Relaxed structures: MgSn5O6

In a sheet of MgSn5O6, every Mg atom was replaced by Cu, Zn or Cd. Each began in the structure of MgSn5O6, and the atoms and the in-plane lattice relaxed within its symmetry.

A sheet of MgSn5O6, relaxed in PBEsol (Quantum ESPRESSO):
12
Lattice="3.7105 0 0 0 11.6707 0 0 0 15.3251" pbc="T T F"
Sn 1.855 3.707 6.442
Sn 1.855 7.964 6.442
Sn 1.855 0 6.681
O 1.855 5.835 7.169
O 0 3.848 7.683
O 0 7.823 7.683
O 1.855 1.922 7.781
Mg 0 5.835 7.802
O 1.855 9.749 7.781
O 0 0 7.911
Sn 0 2.005 8.955
Sn 0 9.666 8.955

A sheet of CuSn5O6, relaxed in PBEsol (Quantum ESPRESSO):
12
Lattice="3.931 0 0 0 10.8332 0 0 0 15.5582" pbc="T T F"
Sn 1.965 3.473 6.502
Sn 1.965 7.36 6.502
Sn 1.965 0 6.762
O 0 3.557 7.582
O 1.965 5.417 7.597
O 0 7.276 7.582
Cu 0 5.417 7.818
O 0 0 7.88
O 1.965 1.83 7.965
O 1.965 9.004 7.965
Sn 0 1.898 9.039
Sn 0 8.936 9.039

A sheet of ZnSn5O6, relaxed in PBEsol (Quantum ESPRESSO):
12
Lattice="4.0055 0 0 0 10.7958 0 0 0 15.5605" pbc="T T F"
Sn 2.003 3.434 6.524
Sn 2.003 7.362 6.524
Sn 2.003 0 6.735
O 2.003 5.398 7.546
O 0 3.495 7.575
O 0 7.301 7.575
O 0 0 7.8
O 2.003 1.787 7.99
Zn 0 5.398 7.962
O 2.003 9.009 7.99
Sn 0 1.843 9.012
Sn 0 8.952 9.012
